Monoclinic Mo3ReS8 from first principles

The starting structure is that of MoS2 (R3m), with 1/4 of the Mo replaced by Re in one ordered arrangement.

GPAW relaxed the cell in PBE+D3(BJ), with GPAW's PBE PAW data sets, plane waves to 500 eV, Gaussian smearing of 0.1 eV, D3(BJ) dispersion.

Computing times, on virtual CPUs of a shared server
Method | k-points | One run
PBE+D3(BJ) (GPAW) | 6×6×5 | 2.4 min on 8 CPUs
r2SCAN+rVV10 (VASP) | 6×6×5 | not given
One run is the wall time to compute the 12-atom cell from scratch, at fixed geometry with those k-points, plus any analysis of its bands, orbitals and charges, which differs between methods.

The density of states is a broadened average over interpolated bands, and can be 20% or more from the value at the Fermi level itself. The orbitals' densities at the program's own Fermi level add up to more than the PBE+D3(BJ) density of states. Two such values in three are over 10% too low, and some by half. The formation energy's elemental references include the S8 molecule.

The crystal is monoclinic (Cm). Its primitive cell in extended XYZ format, in Å:
12
Lattice="5.4202 -3.1287 -0.0002 5.4202 3.1287 -0.0002 -1.8071 0 5.9936" pbc="T T T"
S 1.807 0 4.405
S 3.616 0 1.598
S 4.512 -1.577 4.423
S 6.318 -1.576 1.577
S 4.512 1.577 4.423
S 6.318 1.576 1.577
S 7.236 0 4.411
S 9.043 0 1.586
Mo 2.724 -1.554 0.005
Mo 2.724 1.554 0.005
Mo 5.404 0 0.005
Re 10.829 0 0.004

Property | PBE+D3(BJ)
Formation energy (eV/atom) | −0.867
Volume per atom (Å³) | 16.94
Density of states within 0.4 eV of E_F (states/eV per atom) | 0.35

It has no band gap in PBE+D3(BJ), and the states at the Fermi level are mainly Mo d and Re d.